Tetragonal Rb5NaSOTe from first principles

This crystal was built from Rb5NaO2Te (P4/mmm) by replacing 50% of the O by S in an ordered pattern.

Method
Our DFT code relaxed the cell in HSE06, with our DFT code's soft PAW datasets, plane waves to 420 eV, Gaussian smearing of 0.02 eV. A copy was also relaxed with r2SCAN (our DFT code) and the machine-learned potential SevenNet-l3i5.

Computing times, on virtual CPUs of a shared AMD EPYC server
Method | k-points | One run
HSE06 (our DFT code) | 5×5×3 | 49 s on 4 CPUs
r2SCAN (our DFT code) | 5×5×3 | 63 s on 1 CPU
LAK (VASP) | 5×5×3 | not given
TM (VASP) | 5×5×3 | not given
HISS (our DFT code) | 3×3×2 | 1.7 min on 1 CPU
SevenNet-l3i5 | n/a | under 1 s on 1 CPU
One run is the wall time to compute the 9-atom cell from scratch, at fixed geometry with those k-points, plus any analysis of its bands, orbitals and charges, which differs between methods. Semilocal runs correct the energies, forces and stresses of HISS (our DFT code) for a coarse k-mesh, and a single run's time leaves them out.

Spin-orbit coupling is left out of the properties listed below, though the crystal holds Te. The formation energy's elemental references include the S8 molecule.

Properties
Property | HSE06 | r2SCAN | SevenNet-l3i5
Band gap (eV) | 2.12 | 1.36 | n/a
Formation energy (eV/atom) | −1.005 | −1.131 | −0.977
Volume per atom (Å³) | 42.44 | 42.23 | 43.48
Bulk modulus (GPa) | n/a | n/a | 14
Harmonic-mean electron mass (m_e) | n/a | 0.429 | n/a
Shear modulus (GPa) | n/a | n/a | 5

In HSE06 the gap is direct. LDA in the program VASP disagrees on the volume per atom, giving 38.65 Å³. The hybrid HISS in our DFT code disagrees on the band gap, giving 2.66 eV.

Stability
At 0 K, HSE06 finds no imaginary vibration at the zone centre, though SevenNet-l3i5 finds a vibration that is very soft or unstable. Its HSE06 energy of mixing from Rb5NaO2Te and Rb5NaS2Te in the P4/mmm structure is +3 meV/atom.

Structure
The crystal is tetragonal (P4mm). Its primitive cell in POSCAR format:
Rb5NaSOTe
1.0
5.8527 0 0
0 5.8527 0
0 0 11.1507
S O Na Rb Te
1 1 1 5 1
Direct
0 0 0.3129
0 0 0.7358
0 0 0.5433
0 0 0.9735
0 0.5 0.2099
0 0.5 0.7654
0.5 0 0.2099
0.5 0 0.7654
0.5 0.5 0.9839